InSbAl2As4 (Pm)

This crystal was built from InGaAl2As4 (Pm; itself made from InAs by substitution) by replacing Ga by Sb.

Structure relaxed by LDA in the program VASP. Relaxed separately: the machine-learned potential PET-MAD-S 1.6.

Computing times, on virtual CPUs of a shared server
Method | k-points | One run
LDA (VASP) | 6×9×5 | 4.9 min on 1 CPU
PET-MAD-S 1.6 | n/a | under 1 s on 1 CPU
One run is the wall time to compute the 8-atom cell from scratch, at fixed geometry with those k-points, plus any analysis of its bands, orbitals and charges, which differs between methods.

The crystal is monoclinic (Pm). Its primitive cell in JSON:
{"lattice_angstrom": [[6.15, 0.0, -0.3983], [0.0, 4.087, 0.0], [-0.5743, 0.0, 8.1375]], "species": ["Al", "Al", "Sb", "As", "As", "As", "As", "In"], "fractional": [[0.7382, 0.5, 0.4949], [0.2225, 0.0, 0.2718], [0.7845, 0.5, 0.0333], [0.0479, 0.0, 0.9807], [0.5403, 0.5, 0.7391], [0.9603, 0.0, 0.4764], [0.433, 0.5, 0.276], [0.2734, 0.0, 0.7279]]}

Al has 4 As at 2.41 to 2.48 Å; In has 4 As at 2.62 to 2.64 Å; Sb has 4 As at 2.66 to 3.12 Å.

At 0 K, PET-MAD-S 1.6 finds no imaginary vibration in a supercell of 32 atoms.

Property | Method and value
Formation energy (eV/atom) | LDA gives −0.139, PET-MAD-S 1.6 gives −0.257
Volume per atom (Å³) | LDA gives 25.45, PET-MAD-S 1.6 gives 26.52
Bulk modulus (GPa) | PET-MAD-S 1.6 gives 50

It has no band gap in LDA. The tight-binding model GFN1-xTB has no result, as it failed a test of convergence.